Relaxed structures: MnIr2Co

One point defect at a time was put into MnIr2Co: Mn vacancy; Co vacancy; N interstitial. The perfect cell has 32 atoms. Its lattice was held, and the atoms relaxed.

MnIr2Co (P4/mmm), spin-polarized, relaxed in r2SCAN:
{"group": "P4/mmm", "cell": {"a": 3.873, "c": 3.547}, "sites": [["Co", "1c", 0.5, 0.5, 0], ["Ir", "2e", 0, 0.5, 0.5], ["Mn", "1a", 0, 0, 0]]}

MnIr2Co (P4/mmm), spin-polarized, relaxed in r2SCAN+rVV10:
{"group": "P4/mmm", "cell": {"a": 3.826, "c": 3.579}, "sites": [["Co", "1c", 0.5, 0.5, 0], ["Ir", "2e", 0, 0.5, 0.5], ["Mn", "1a", 0, 0, 0]]}

A neutral Mn vacancy in MnIr2Co (P4/mmm), 32-atom cell, spin-polarized, relaxed in r2SCAN:
{"group": "I4/mmm", "cell": {"a": 7.746, "c": 14.189}, "sites": [["Co", "8f", 0.25, 0.25, 0.25], ["Co", "8h", 0.2439, 0.2439, 0], ["Ir", "16n", 0, 0.2453, 0.1238], ["Ir", "16n", 0, 0.2496, 0.3761], ["Mn", "2b", 0, 0, 0.5], ["Mn", "4c", 0, 0.5, 0], ["Mn", "4d", 0, 0.5, 0.25], ["Mn", "4e", 0, 0, 0.2504]]}

A neutral Mn vacancy in MnIr2Co (P4/mmm), 32-atom cell, spin-polarized, relaxed in PBEsol (doubtful):
{"group": "I4/mmm", "cell": {"a": 7.453, "c": 14.318}, "sites": [["Co", "8f", 0.25, 0.25, 0.25], ["Co", "8h", 0.2474, 0.2474, 0.5], ["Ir", "16n", 0, 0.2484, 0.1236], ["Ir", "16n", 0, 0.2498, 0.3746], ["Mn", "2b", 0, 0, 0.5], ["Mn", "4c", 0, 0.5, 0], ["Mn", "4d", 0, 0.5, 0.25], ["Mn", "4e", 0, 0, 0.2482]]}

A neutral Mn vacancy in MnIr2Co (P4/mmm), 32-atom cell, spin-polarized, relaxed in r2SCAN+rVV10:
{"group": "I4/mmm", "cell": {"a": 7.653, "c": 14.314}, "sites": [["Co", "8f", 0.25, 0.25, 0.25], ["Co", "8h", 0.2428, 0.2428, 0], ["Ir", "16n", 0, 0.2457, 0.1241], ["Ir", "16n", 0, 0.25, 0.3761], ["Mn", "2b", 0, 0, 0.5], ["Mn", "4c", 0, 0.5, 0], ["Mn", "4d", 0, 0.5, 0.25], ["Mn", "4e", 0, 0, 0.2508]]}

A neutral Co vacancy in MnIr2Co (P4/mmm), 32-atom cell, spin-polarized, relaxed in r2SCAN:
{"group": "I4/mmm", "cell": {"a": 7.746, "c": 14.189}, "sites": [["Co", "2a", 0, 0, 0], ["Co", "4c", 0, 0.5, 0], ["Co", "4d", 0, 0.5, 0.25], ["Co", "4e", 0, 0, 0.25], ["Ir", "16n", 0, 0.246, 0.3773], ["Ir", "16n", 0, 0.2498, 0.1242], ["Mn", "8f", 0.25, 0.25, 0.25], ["Mn", "8h", 0.2482, 0.2482, 0.5]]}

A neutral Co vacancy in MnIr2Co (P4/mmm), 32-atom cell, spin-polarized, relaxed in PBEsol (doubtful):
{"group": "I4/mmm", "cell": {"a": 7.453, "c": 14.318}, "sites": [["Co", "2b", 0, 0, 0.5], ["Co", "4c", 0, 0.5, 0], ["Co", "4d", 0, 0.5, 0.25], ["Co", "4e", 0, 0, 0.2488], ["Ir", "16n", 0, 0.2484, 0.1243], ["Ir", "16n", 0, 0.2499, 0.3748], ["Mn", "8f", 0.25, 0.25, 0.25], ["Mn", "8h", 0.2491, 0.2491, 0]]}

A neutral Co vacancy in MnIr2Co (P4/mmm), 32-atom cell, spin-polarized, relaxed in r2SCAN+rVV10:
{"group": "I4/mmm", "cell": {"a": 7.653, "c": 14.314}, "sites": [["Co", "2b", 0, 0, 0.5], ["Co", "4c", 0, 0.5, 0], ["Co", "4d", 0, 0.5, 0.25], ["Co", "4e", 0, 0, 0.2502], ["Ir", "16n", 0, 0.2464, 0.1233], ["Ir", "16n", 0, 0.2499, 0.3756], ["Mn", "8f", 0.25, 0.25, 0.25], ["Mn", "8h", 0.2472, 0.2472, 0]]}

A neutral N interstitial in MnIr2Co (P4/mmm), 32-atom cell, spin-polarized, relaxed in r2SCAN:
{"group": "Immm", "cell": {"a": 7.746, "b": 7.746, "c": 14.189}, "sites": [["Co", "4e", 0.2465, 0, 0], ["Co", "4f", 0.2426, 0.5, 0], ["Co", "8m", 0.2438, 0, 0.2507], ["Ir", "4i", 0, 0, 0.1229], ["Ir", "4i", 0, 0, 0.3781], ["Ir", "4j", 0, 0.5, 0.13], ["Ir", "4j", 0, 0.5, 0.3604], ["Ir", "16o", 0.2484, 0.2513, 0.1261], ["Mn", "4g", 0, 0.253, 0], ["Mn", "4h", 0, 0.2455, 0.5], ["Mn", "8l", 0, 0.2431, 0.2494], ["N", "2b", 0, 0.5, 0.5]]}

A neutral N interstitial in MnIr2Co (P4/mmm), 32-atom cell, spin-polarized, relaxed in PBEsol:
{"group": "Immm", "cell": {"a": 7.453, "b": 7.453, "c": 14.318}, "sites": [["Co", "4e", 0.2459, 0, 0], ["Co", "4f", 0.2484, 0.5, 0], ["Co", "8m", 0.2445, 0, 0.2498], ["Ir", "4i", 0, 0, 0.1226], ["Ir", "4i", 0, 0, 0.3762], ["Ir", "4j", 0, 0.5, 0.1263], ["Ir", "4j", 0, 0.5, 0.3615], ["Ir", "16o", 0.2479, 0.2522, 0.1265], ["Mn", "4g", 0, 0.2535, 0], ["Mn", "4h", 0, 0.2419, 0.5], ["Mn", "8l", 0, 0.2444, 0.2499], ["N", "2b", 0, 0.5, 0.5]]}

A neutral N interstitial in MnIr2Co (P4/mmm), 32-atom cell, spin-polarized, relaxed in r2SCAN+rVV10 (doubtful):
{"group": "Immm", "cell": {"a": 7.653, "b": 7.653, "c": 14.314}, "sites": [["Co", "4e", 0.2461, 0, 0], ["Co", "4f", 0.2463, 0.5, 0], ["Co", "8m", 0.2453, 0, 0.2499], ["Ir", "4i", 0, 0, 0.1221], ["Ir", "4i", 0, 0, 0.3759], ["Ir", "4j", 0, 0.5, 0.1277], ["Ir", "4j", 0, 0.5, 0.3614], ["Ir", "16o", 0.2483, 0.2521, 0.1257], ["Mn", "4g", 0, 0.253, 0], ["Mn", "4h", 0, 0.2426, 0.5], ["Mn", "8l", 0, 0.2442, 0.2494], ["N", "2b", 0, 0.5, 0.5]]}
